Magnetic moments of CaCr2Si2O8 (P-3c1)

The starting structure is that of CaAl2Si2O8 (P-3c1), with Al replaced by Cr.

VASP relaxed the atoms and the lattice in PBE+U, with PBE PAW potentials (O, Si, Ca_pv, Cr_pv), a 520 eV cutoff, Gaussian smearing of 0.05 eV, U = 3.7 eV on Cr d and 5×5×2 k-points along the computed cell's own vectors. r2SCAN was run once at that geometry, with no U, from the same starting spins. Its potential for Cr has the 3p shell in the core. The spins are collinear and spin–orbit coupling is left out, so no moment has an orbital part. An atom's moment is the part within a sphere round it, so the atoms' moments needn't add up to the cell's. In a test, such moments on V to Ni lay typically 0.2 to 0.4 μB from measured ordered moments. In a test, a search of spin orders like the one below ended with antiparallel spins for three in four known antiferromagnets, and with parallel ones for seven in eight ferromagnets.

Computing times, on virtual CPUs of a shared Intel Xeon server
Method | k-points | Work | Runs | Total CPU time
PBE+U (VASP) | 5×5×2 | 1 cell of 26 atoms, relaxed | 6 | 2.2 h
r2SCAN (VASP) | 5×5×2 | 1 cell of 26 atoms, fixed geometry | 1 | 63 min
A total includes any relaxation, mostly from another method's geometry, and further runs for band edges, spin states, other properties or references, whose cells and meshes can differ.

A machine-learned potential finds that the relaxed structure, once disturbed, distorts and gains about 54 meV per atom or more. The PBE+U formation energy is against the pure elements, each relaxed by the same method but with no U on Cr. It includes the fitted corrections of Wang et al. (2021) that the Materials Project uses: −0.687 eV for each O and −1.999 eV for each Cr. In a test on known compounds, such values lay typically 0.05 eV per atom from measured enthalpies, and over 0.18 in one case of ten. It doesn't show whether the crystal is stable against other compounds.

Net spin moment of the 26-atom cell: PBE+U gives 0.00 μB, r2SCAN gives 0.00 μB
Formation energy: PBE+U gives −2.778 eV/atom
Volume: PBE+U gives 14.11 Å³ per atom

In PBE+U the state given has antiparallel spins that cancel, and a gap at the computed k-points. Its spins started with sizes of 4 μB on Cr. The crystal was first relaxed from a start with parallel spins, and two other patterns of signs were then tried at that geometry. The lower lay 1 meV per atom of Cr below the first state, so it was relaxed in its turn and is the one given. The first had parallel spins, with a net moment of 12.00 μB for this cell. So small a difference leaves the true order open. The relaxation kept the symmetry of the atoms and their starting spins. Any distortions of under 0.02 Å were then averaged out.

The crystal is trigonal (P-3c1). Its 26-atom cell in JSON:
{"lattice_angstrom": [[5.1724, 0.0, 0.0], [-2.5862, 4.4794, 0.0], [0.0, 0.0, 15.8298]], "species": ["O", "O", "O", "O", "O", "O", "O", "O", "O", "O", "O", "O", "O", "O", "O", "O", "Si", "Si", "Si", "Si", "Ca", "Ca", "Cr", "Cr", "Cr", "Cr"], "fractional": [[0.9849, 0.6167, 0.4081], [0.3833, 0.3683, 0.4081], [0.6317, 0.0151, 0.4081], [0.0151, 0.3833, 0.5919], [0.6167, 0.6317, 0.5919], [0.3683, 0.9849, 0.5919], [0.9849, 0.3683, 0.9081], [0.6317, 0.6167, 0.9081], [0.3833, 0.0151, 0.9081], [0.0151, 0.6317, 0.0919], [0.3683, 0.3833, 0.0919], [0.6167, 0.9849, 0.0919], [0.3333, 0.6667, 0.2286], [0.6667, 0.3333, 0.2714], [0.6667, 0.3333, 0.7714], [0.3333, 0.6667, 0.7286], [0.6667, 0.3333, 0.3745], [0.3333, 0.6667, 0.6255], [0.6667, 0.3333, 0.8745], [0.3333, 0.6667, 0.1255], [0.0, 0.0, 0.5], [0.0, 0.0, 0.0], [0.3333, 0.6667, 0.3471], [0.6667, 0.3333, 0.6529], [0.3333, 0.6667, 0.8471], [0.6667, 0.3333, 0.1529]]}

Spin moments in μB, in the same order of atoms:
PBE+U: 0.00 0.00 0.00 0.00 0.00 0.00 0.00 0.00 0.00 0.00 0.00 0.00 −0.02 0.02 0.02 −0.02 0.00 0.00 0.00 0.00 0.00 0.00 2.88 −2.88 2.88 −2.88
r2SCAN: 0.01 0.01 0.01 −0.01 −0.01 −0.01 0.01 0.01 0.01 −0.01 −0.01 −0.01 0.00 0.00 0.00 0.00 0.00 0.00 0.00 0.00 0.00 0.00 2.80 −2.80 2.80 −2.80